Relaxed structures: BaZn2Bi2

In BaZn2Bi2, a fraction x of the Bi atoms was replaced by P. Every composition used one cell of 10 atoms with 4 of these sites, and the atoms and the lattice relaxed.

BaZn2Bi2 (Fmmm), relaxed in r2SCAN:
{"group": "Fmmm", "cell": {"a": 7.151, "b": 7.196, "c": 11.015}, "sites": [["Ba", "4a", 0, 0, 0], ["Bi", "8f", 0.25, 0.25, 0.25], ["Zn", "8i", 0, 0, 0.3893]]}

BaZn2Bi2 (Fmmm), relaxed in PBEsol:
{"group": "Fmmm", "cell": {"a": 7.049, "b": 7.102, "c": 10.914}, "sites": [["Ba", "4a", 0, 0, 0], ["Bi", "8f", 0.25, 0.25, 0.25], ["Zn", "8i", 0, 0, 0.3893]]}

BaZn2Bi2 (Fmmm), relaxed in HSE06:
{"group": "Fmmm", "cell": {"a": 7.154, "b": 7.208, "c": 11.097}, "sites": [["Ba", "4a", 0, 0, 0], ["Bi", "8f", 0.25, 0.25, 0.25], ["Zn", "8i", 0, 0, 0.3886]]}

BaZn2Bi2 (Fmmm), relaxed in HSEsol:
{"group": "Fmmm", "cell": {"a": 7.066, "b": 7.111, "c": 10.928}, "sites": [["Ba", "4a", 0, 0, 0], ["Bi", "8f", 0.25, 0.25, 0.25], ["Zn", "8i", 0, 0, 0.3885]]}

Ba2Zn4Bi3P (C222), relaxed in PBEsol:
{"group": "C222", "cell": {"a": 6.781, "b": 10.474, "c": 7.143}, "sites": [["Ba", "4k", 0.25, 0.25, 0.7581], ["Bi", "2a", 0, 0, 0], ["Bi", "2c", 0, 0.5, 0.5], ["Bi", "2d", 0, 0, 0.5], ["P", "2b", 0, 0.5, 0], ["Zn", "8l", 0.2223, 0.3661, 0.2206]]}

Ba2Zn4Bi3P (C222), relaxed in HSE06:
{"group": "C222", "cell": {"a": 6.853, "b": 10.676, "c": 7.267}, "sites": [["Ba", "4k", 0.25, 0.25, 0.7566], ["Bi", "2a", 0, 0, 0], ["Bi", "2c", 0, 0.5, 0.5], ["Bi", "2d", 0, 0, 0.5], ["P", "2b", 0, 0.5, 0], ["Zn", "8l", 0.2224, 0.3668, 0.22]]}

Ba2Zn4Bi3P (C222), relaxed in HSEsol:
{"group": "C222", "cell": {"a": 6.77, "b": 10.524, "c": 7.166}, "sites": [["Ba", "4k", 0.25, 0.25, 0.7573], ["Bi", "2a", 0, 0, 0], ["Bi", "2c", 0, 0.5, 0.5], ["Bi", "2d", 0, 0, 0.5], ["P", "2b", 0, 0.5, 0], ["Zn", "8l", 0.2227, 0.3666, 0.2209]]}

BaZn2BiP (F222), relaxed in r2SCAN:
{"group": "F222", "cell": {"a": 6.655, "b": 7.012, "c": 10.5}, "sites": [["Ba", "4a", 0, 0, 0], ["Bi", "4d", 0.25, 0.25, 0.75], ["P", "4c", 0.25, 0.25, 0.25], ["Zn", "8g", 0, 0, 0.3823]]}

BaZn2BiP (F222), relaxed in PBEsol:
{"group": "F222", "cell": {"a": 6.639, "b": 6.797, "c": 10.443}, "sites": [["Ba", "4a", 0, 0, 0], ["Bi", "4d", 0.25, 0.25, 0.75], ["P", "4c", 0.25, 0.25, 0.25], ["Zn", "8g", 0, 0, 0.3831]]}

BaZn2BiP (F222), relaxed in HSE06:
{"group": "F222", "cell": {"a": 6.647, "b": 7.006, "c": 10.597}, "sites": [["Ba", "4a", 0, 0, 0], ["Bi", "4d", 0.25, 0.25, 0.75], ["P", "4c", 0.25, 0.25, 0.25], ["Zn", "8g", 0, 0, 0.382]]}

BaZn2BiP (F222), relaxed in HSEsol:
{"group": "F222", "cell": {"a": 6.572, "b": 6.902, "c": 10.464}, "sites": [["Ba", "4a", 0, 0, 0], ["Bi", "4d", 0.25, 0.25, 0.75], ["P", "4c", 0.25, 0.25, 0.25], ["Zn", "8g", 0, 0, 0.3822]]}

Ba2Zn4BiP3 (C222), relaxed in PBEsol:
{"group": "C222", "cell": {"a": 6.354, "b": 9.872, "c": 6.874}, "sites": [["Ba", "4k", 0.25, 0.25, 0.7359], ["Bi", "2a", 0, 0, 0], ["P", "2b", 0, 0.5, 0], ["P", "2c", 0, 0.5, 0.5], ["P", "2d", 0, 0, 0.5], ["Zn", "8l", 0.2296, 0.377, 0.2721]]}

Ba2Zn4BiP3 (C222), relaxed in HSE06:
{"group": "C222", "cell": {"a": 6.419, "b": 10.009, "c": 7.042}, "sites": [["Ba", "4k", 0.25, 0.25, 0.7348], ["Bi", "2a", 0, 0, 0], ["P", "2b", 0, 0.5, 0], ["P", "2c", 0, 0.5, 0.5], ["P", "2d", 0, 0, 0.5], ["Zn", "8l", 0.2282, 0.379, 0.2714]]}

Ba2Zn4BiP3 (C222), relaxed in HSEsol:
{"group": "C222", "cell": {"a": 6.348, "b": 9.891, "c": 6.937}, "sites": [["Ba", "4k", 0.25, 0.25, 0.735], ["Bi", "2a", 0, 0, 0], ["P", "2b", 0, 0.5, 0], ["P", "2c", 0, 0.5, 0.5], ["P", "2d", 0, 0, 0.5], ["Zn", "8l", 0.2285, 0.3783, 0.271]]}

BaZn2P2 (Fmmm), relaxed in r2SCAN:
{"group": "Fmmm", "cell": {"a": 6.232, "b": 6.732, "c": 9.788}, "sites": [["Ba", "4a", 0, 0, 0], ["P", "8f", 0.25, 0.25, 0.25], ["Zn", "8i", 0, 0, 0.3679]]}

BaZn2P2 (Fmmm), relaxed in PBEsol:
{"group": "Fmmm", "cell": {"a": 6.165, "b": 6.61, "c": 9.657}, "sites": [["Ba", "4a", 0, 0, 0], ["P", "8f", 0.25, 0.25, 0.25], ["Zn", "8i", 0, 0, 0.3683]]}

BaZn2P2 (Fmmm), relaxed in HSE06:
{"group": "Fmmm", "cell": {"a": 6.174, "b": 6.817, "c": 9.825}, "sites": [["Ba", "4a", 0, 0, 0], ["P", "8f", 0.25, 0.25, 0.25], ["Zn", "8i", 0, 0, 0.3668]]}

BaZn2P2 (Fmmm), relaxed in HSEsol:
{"group": "Fmmm", "cell": {"a": 6.116, "b": 6.709, "c": 9.711}, "sites": [["Ba", "4a", 0, 0, 0], ["P", "8f", 0.25, 0.25, 0.25], ["Zn", "8i", 0, 0, 0.3676]]}
